Relaxed structures: CrIrTe

Shear strain was applied to CrIrTe between [010] and [001]. The strain is the decrease of the right angle between them, in hundredths of a radian. Indices refer to the conventional cell of the ordered crystal (Cmcm). Only the atoms relaxed in the strained cells.

CrIrTe (Cmcm), +1.2% shear strain between [010] and [001], relaxed in r2SCAN+D3(BJ):
{"group": "C2/m", "cell": {"a": 16.526, "b": 3.765, "c": 3.841, "beta": 90.69}, "sites": [["Cr", "4i", 0.0414, 0, 0.2522], ["Ir", "4i", 0.0544, 0.5, 0.7526], ["Te", "4i", 0.1634, 0.5, 0.2573]]}

CrIrTe (Cmcm), +1.2% shear strain between [010] and [001], relaxed in rVV10:
{"group": "C2/m", "cell": {"a": 16.745, "b": 3.819, "c": 3.908, "beta": 90.69}, "sites": [["Cr", "4i", 0.0421, 0, 0.2522], ["Ir", "4i", 0.0547, 0.5, 0.7526], ["Te", "4i", 0.1647, 0.5, 0.2573]]}

CrIrTe (Cmcm), +1.2% shear strain between [010] and [001], relaxed in HSE06+D3(BJ):
{"group": "C2/m", "cell": {"a": 15.642, "b": 3.719, "c": 3.788, "beta": 90.69}, "sites": [["Cr", "4i", 0.0427, 0, 0.2523], ["Ir", "4i", 0.0574, 0.5, 0.7525], ["Te", "4i", 0.171, 0.5, 0.2567]]}

CrIrTe (Cmcm), +2.4% shear strain between [010] and [001], relaxed in r2SCAN+D3(BJ):
{"group": "C2/m", "cell": {"a": 16.527, "b": 3.765, "c": 3.841, "beta": 91.38}, "sites": [["Cr", "4i", 0.0414, 0, 0.2544], ["Ir", "4i", 0.0544, 0.5, 0.7552], ["Te", "4i", 0.1634, 0.5, 0.2647]]}

CrIrTe (Cmcm), +2.4% shear strain between [010] and [001], relaxed in rVV10:
{"group": "C2/m", "cell": {"a": 16.746, "b": 3.819, "c": 3.908, "beta": 91.38}, "sites": [["Cr", "4i", 0.0421, 0, 0.2545], ["Ir", "4i", 0.0547, 0.5, 0.7552], ["Te", "4i", 0.1647, 0.5, 0.2646]]}

CrIrTe (Cmcm), +2.4% shear strain between [010] and [001], relaxed in HSE06+D3(BJ):
{"group": "C2/m", "cell": {"a": 15.643, "b": 3.719, "c": 3.788, "beta": 91.38}, "sites": [["Cr", "4i", 0.0427, 0, 0.2545], ["Ir", "4i", 0.0574, 0.5, 0.755], ["Te", "4i", 0.1709, 0.5, 0.2634]]}

CrIrTe (Cmcm), +3.6% shear strain between [010] and [001], relaxed in r2SCAN+D3(BJ):
{"group": "C2/m", "cell": {"a": 16.528, "b": 3.765, "c": 3.842, "beta": 92.06}, "sites": [["Cr", "4i", 0.0414, 0, 0.2566], ["Ir", "4i", 0.0544, 0.5, 0.7579], ["Te", "4i", 0.1633, 0.5, 0.2721]]}

CrIrTe (Cmcm), +3.6% shear strain between [010] and [001], relaxed in rVV10:
{"group": "C2/m", "cell": {"a": 16.748, "b": 3.819, "c": 3.908, "beta": 92.06}, "sites": [["Cr", "4i", 0.0421, 0, 0.2567], ["Ir", "4i", 0.0547, 0.5, 0.7578], ["Te", "4i", 0.1646, 0.5, 0.272]]}

CrIrTe (Cmcm), +3.6% shear strain between [010] and [001], relaxed in HSE06+D3(BJ):
{"group": "C2/m", "cell": {"a": 15.644, "b": 3.719, "c": 3.788, "beta": 92.06}, "sites": [["Cr", "4i", 0.0427, 0, 0.2567], ["Ir", "4i", 0.0573, 0.5, 0.7575], ["Te", "4i", 0.1709, 0.5, 0.2702]]}
